Relaxed structures: Ba2Zn

Superlattices of Ba2Zn and Ba2Cd were built with (001) interfaces. Each has n planes of Zn and then n of Cd, and n was varied. Each stands free: its atoms and lattice relaxed, so the two kinds of layer share one in-plane lattice. The two pure crystals are given unstrained, in the same structure.

Ba2Zn (I4/mmm), relaxed in r2SCAN (VASP):
{"group": "I4/mmm", "cell": {"a": 4.15, "c": 15.209}, "sites": [["Ba", "4e", 0, 0, 0.3746], ["Zn", "2a", 0, 0, 0]]}

Ba2Zn (I4/mmm), relaxed in PBEsol (VASP):
{"group": "I4/mmm", "cell": {"a": 4.061, "c": 14.614}, "sites": [["Ba", "4e", 0, 0, 0.3724], ["Zn", "2a", 0, 0, 0]]}

Ba4ZnCd (P4/mmm), 1 + 1 superlattice, relaxed in PBEsol (VASP):
{"group": "P4/mmm", "cell": {"a": 4.123, "c": 14.807}, "sites": [["Ba", "2g", 0, 0, 0.375], ["Ba", "2h", 0.5, 0.5, 0.1347], ["Cd", "1a", 0, 0, 0], ["Zn", "1d", 0.5, 0.5, 0.5]]}

Ba4ZnCd (P4/nmm), 2 + 2 superlattice, relaxed in PBEsol (VASP):
{"group": "P4/nmm", "origin": 2, "cell": {"a": 4.126, "c": 29.369}, "sites": [["Ba", "2c", 0.25, 0.25, 0.3148], ["Ba", "2c", 0.25, 0.25, 0.4399], ["Ba", "2c", 0.25, 0.25, 0.8051], ["Ba", "2c", 0.25, 0.25, 0.9399], ["Cd", "2c", 0.25, 0.25, 0.1275], ["Zn", "2c", 0.25, 0.25, 0.6228]]}

Ba2Cd (I4/mmm), relaxed in r2SCAN (VASP):
{"group": "I4/mmm", "cell": {"a": 4.284, "c": 15.471}, "sites": [["Ba", "4e", 0, 0, 0.3707], ["Cd", "2a", 0, 0, 0]]}

Ba2Cd (I4/mmm), relaxed in PBEsol (VASP):
{"group": "I4/mmm", "cell": {"a": 4.199, "c": 14.85}, "sites": [["Ba", "4e", 0, 0, 0.3682], ["Cd", "2a", 0, 0, 0]]}
